Relaxed structures: Li2S

In strained Li2S, one S atom in 16 was replaced by P or Cl. All runs used one cell of 48 atoms, in which the atoms and the lattice normal to the strained plane relaxed.

P substituting for S in Li2S (Immm), under +3.6% of biaxial strain in the (110) plane, 1 in 16, spin-polarized, relaxed in PBE (GPAW):
{"group": "Fmmm", "cell": {"a": 11.813, "b": 15.936, "c": 16.707}, "sites": [["Li", "16n", 0.1234, 0, 0.3752], ["Li", "16n", 0.1247, 0, 0.1258], ["Li", "16o", 0.1239, 0.126, 0.5], ["Li", "16o", 0.1372, 0.1254, 0], ["Li", "32p", 0.1238, 0.2487, 0.1258], ["Li", "32p", 0.1255, 0.1248, 0.2504], ["P", "4a", 0, 0, 0], ["S", "4b", 0, 0, 0.5], ["S", "8c", 0, 0.25, 0.25], ["S", "8h", 0, 0.2458, 0], ["S", "8i", 0, 0, 0.2515], ["S", "32p", 0.2475, 0.1256, 0.3745]]}

Cl substituting for S in Li2S (Immm), under +3.6% of biaxial strain in the (110) plane, 1 in 16, spin-polarized, relaxed in PBE (GPAW):
{"group": "Fmmm", "cell": {"a": 11.813, "b": 16.007, "c": 16.707}, "sites": [["Cl", "4a", 0, 0, 0], ["Li", "16n", 0.1234, 0, 0.3749], ["Li", "16n", 0.1346, 0, 0.1359], ["Li", "16o", 0.1245, 0.1258, 0.5], ["Li", "16o", 0.1366, 0.1328, 0], ["Li", "32p", 0.1245, 0.2499, 0.3748], ["Li", "32p", 0.1264, 0.1258, 0.2511], ["S", "4b", 0, 0, 0.5], ["S", "8c", 0, 0.25, 0.25], ["S", "8h", 0, 0.2484, 0], ["S", "8i", 0, 0, 0.25], ["S", "32p", 0.2498, 0.1251, 0.3751]]}
